Relaxed structures: Co2B

Films of Co2B with (101) faces were cut to different thicknesses. Each has the bulk's composition, and bare surfaces. The in-plane lattice was held at the bulk's, and all atoms relaxed.

The (101) surface of Co2B (I4/mcm), 7.9 Å film, spin-polarized, relaxed in PBEsol (GPAW):
15
Lattice="4.0585 -0.0012 0 -1.0812 3.9118 0 0 0 19.8869" pbc="T T F"
Co 2.552 2.206 6.572
B 0.542 2.648 6.824
Co 0.599 0.583 7.019
Co 2.663 0.043 8.043
B 1.605 1.858 8.342
Co -0.419 2.358 8.626
Co 0.683 0.518 9.686
B 2.694 1.025 9.943
Co 1.659 2.864 10.201
Co -0.333 2.293 11.261
B 3.786 0.198 11.545
Co 1.755 0.734 11.844
Co 1.743 2.8 12.868
B -0.309 3.296 13.063
Co -0.189 1.204 13.315
